Relaxed structures: In4Sb3Bi

Shear strain was applied to In4Sb3Bi between [010] and [001]. The strain is the decrease of the right angle between them, in hundredths of a radian. Indices refer to the conventional cell of the ordered crystal (Pmm2). On the cubic axes of the simpler crystal in which Sb and Bi aren't told apart, [001] is of the type <100> and [010] is of the type <110>. Only the atoms relaxed in the strained cells.

In4Sb3Bi (Pmm2), relaxed in PBEsol (VASP):
{"group": "Pmm2", "cell": {"a": 4.651, "b": 9.32, "c": 6.547}, "sites": [["Bi", "1d", 0.5, 0.5, 0.7486], ["In", "1a", 0, 0, 0.9976], ["In", "1b", 0, 0.5, 0.0098], ["In", "2h", 0.5, 0.2447, 0.4969], ["Sb", "1c", 0.5, 0, 0.7508], ["Sb", "2g", 0, 0.2472, 0.2497]]}

In4Sb3Bi (Pmm2), +1.5% shear strain between [010] and [001], relaxed in PBEsol (VASP):
{"group": "Pm", "cell": {"a": 6.548, "b": 4.651, "c": 9.32, "beta": 90.86}, "sites": [["Bi", "1b", 0.7488, 0.5, 0.5013], ["In", "1a", 0.0096, 0, 0.4986], ["In", "1a", 0.9974, 0, 0.9989], ["In", "1b", 0.4964, 0.5, 0.7545], ["In", "1b", 0.4971, 0.5, 0.2441], ["Sb", "1a", 0.2495, 0, 0.7535], ["Sb", "1a", 0.2503, 0, 0.2479], ["Sb", "1b", 0.7509, 0.5, 0.0011]]}

In4Sb3Bi (Pmm2), +3% shear strain between [010] and [001], relaxed in PBEsol (VASP):
{"group": "Pm", "cell": {"a": 6.548, "b": 4.651, "c": 9.321, "beta": 91.72}, "sites": [["Bi", "1b", 0.749, 0.5, 0.5026], ["In", "1a", 0.0094, 0, 0.4972], ["In", "1a", 0.9973, 0, 0.9979], ["In", "1b", 0.4959, 0.5, 0.7539], ["In", "1b", 0.4974, 0.5, 0.2435], ["Sb", "1a", 0.2492, 0, 0.7541], ["Sb", "1a", 0.2508, 0, 0.2485], ["Sb", "1b", 0.7509, 0.5, 0.0022]]}

In4Sb3Bi (Pmm2), +4.5% shear strain between [010] and [001], relaxed in PBEsol (VASP):
{"group": "Pm", "cell": {"a": 6.549, "b": 4.651, "c": 9.322, "beta": 92.58}, "sites": [["Bi", "1b", 0.7491, 0.5, 0.5041], ["In", "1a", 0.0096, 0, 0.4956], ["In", "1a", 0.9971, 0, 0.9966], ["In", "1b", 0.4955, 0.5, 0.7536], ["In", "1b", 0.4977, 0.5, 0.2431], ["Sb", "1a", 0.2489, 0, 0.7547], ["Sb", "1a", 0.2511, 0, 0.2489], ["Sb", "1b", 0.7511, 0.5, 0.0035]]}
